Crystal record: Ru2Co4PtGeSi4 (I4mm)

This crystal was built from RuCo2GeSi2 (P4mm; itself made from CoSi by substitution) by replacing 50% of the Ge by Pt in an ordered pattern.

We optimised the atoms and lattice with plane-wave PBEsol in VASP, keeping the symmetry. For comparison we relaxed it with the machine-learned potential MACE-MPA-0.

Computing times, on virtual CPUs of a shared Intel Xeon server
Method | k-points | One run
PBEsol (VASP) | 8×8×8 | not given
r2SCAN (VASP) | 8×8×8 | not given
TASK (VASP) | 8×8×8 | not given
MACE-MPA-0 | n/a | under 1 s on 1 CPU
PBEsol+DMFT (w2dynamics) | 10×10×10 | 10 min on 16 CPUs
One run is the wall time to compute the 12-atom cell from scratch, at fixed geometry with those k-points, plus any analysis of its bands, orbitals and charges, which differs between methods. DMFT's k-points and times are for primitive cells, which can have fewer atoms, and one run covers its bands and all the iterations of its loop.

Bulk Ru2Co4PtGeSi4 was computed with parallel spins. At its relaxed geometry under PBEsol, one antiparallel start ends about 30 meV per magnetic atom higher, and no other order was tried.

Property | Method and value
Formation energy (eV/atom) | PBEsol gives −0.447, MACE-MPA-0 gives −0.403
Spin moment per atom (μB) | PBEsol gives 0.14
Volume per atom (Å³) | PBEsol gives 11.74, MACE-MPA-0 gives 11.99
Bulk modulus (GPa) | MACE-MPA-0 gives 205

It has no band gap in PBEsol, and the states at the Fermi level are mainly Co d and Ru d. RPA@PBEsol in the program VASP has no result, as its orbitals don't keep the cell's spin state. Dynamical mean-field theory (PBEsol+DMFT in w2dynamics; U = 7.3 eV and J = 0.88 eV on Co d; U = 4.7 eV and J = 0.62 eV on Ru d) describes the paramagnet at 600 K. Such results depend on U and J. The paramagnet is a Fermi liquid. It has a mass enhancement of 1.4 and no large unscreened d moment.

At 0 K, MACE-MPA-0 finds no imaginary vibration in a supercell of 48 atoms. Its PBEsol energy of mixing from RuCo2GeSi2 and RuCo2PtSi2 in the P4mm structure is −23 meV/atom.

The crystal is tetragonal (I4mm). Its primitive cell in POSCAR format:
Ru2Co4PtGeSi4
1.0
-2.7909 2.7909 0
-2.7909 -2.7909 0
2.7909 0 9.0466
Si Co Pt Ge Ru
4 4 1 1 2
Direct
0.4187 0.9187 0.8375
0.9231 0.4231 0.8462
0.0738 0.5738 0.1477
0.5727 0.0727 0.1454
0.9974 0.9974 0.9947
0.4974 0.4974 0.9947
0.3541 0.3541 0.7082
0.8541 0.8541 0.7082
0.2571 0.7571 0.5142
0.7528 0.2528 0.5056
0.1494 0.1494 0.2988
0.6494 0.6494 0.2988